Computed properties of Ni7Au (P4/mmm)

The starting structure is that of Ni (Fm-3m), with 1/8 of the Ni replaced by Au in one ordered arrangement.

VASP relaxed the cell in PBE, with PBE PAW potentials (Ni, Au), a 450 eV cutoff, Gaussian smearing of 0.1 eV. A copy was also relaxed with the machine-learned potential SevenNet-l3i5.

Computing times, on virtual CPUs of a shared server
Method | k-points | One run
PBE (VASP) | 7×7×10 | 2.8 min on 2 CPUs
SevenNet-l3i5 | n/a | under 1 s on 1 CPU
One run is the wall time to compute the 8-atom cell from scratch, at fixed geometry with those k-points, plus any analysis of its bands, orbitals and charges, which differs between methods.

The density of states is a broadened average over interpolated bands, and can be 20% or more from the value at the Fermi level itself. Bulk Ni7Au was computed with parallel spins. At its relaxed geometry under PBE, one antiparallel start ends about 25 meV per magnetic atom higher, and no other order was tried.

data_Ni7Au
_symmetry_space_group_name_H-M 'P4/mmm'
_symmetry_Int_Tables_number 123
_cell_length_a 5.158
_cell_length_b 5.158
_cell_length_c 3.551
_cell_angle_alpha 90
_cell_angle_beta 90
_cell_angle_gamma 90
loop_
_atom_site_label
_atom_site_fract_x
_atom_site_fract_y
_atom_site_fract_z
Ni1 0.2625 0.2625 0.5
Ni2 0 0.5 0
Ni3 0.5 0.5 0
Au1 0 0 0

At 0 K, SevenNet-l3i5 finds no imaginary vibration in a supercell of 64 atoms. In PBE it is unstable against its elements.

Property | PBE | SevenNet-l3i5
Formation energy (eV/atom) | 0.057 | 0.064
Spin moment per atom (μB) | 0.53 | n/a
Volume per atom (Å³) | 11.81 | 11.73
Bulk modulus (GPa) | n/a | 200
Density of states at E_F (states/eV per atom) | 1.74 | n/a

It has no band gap in PBE, and the states at the Fermi level are mainly Ni d.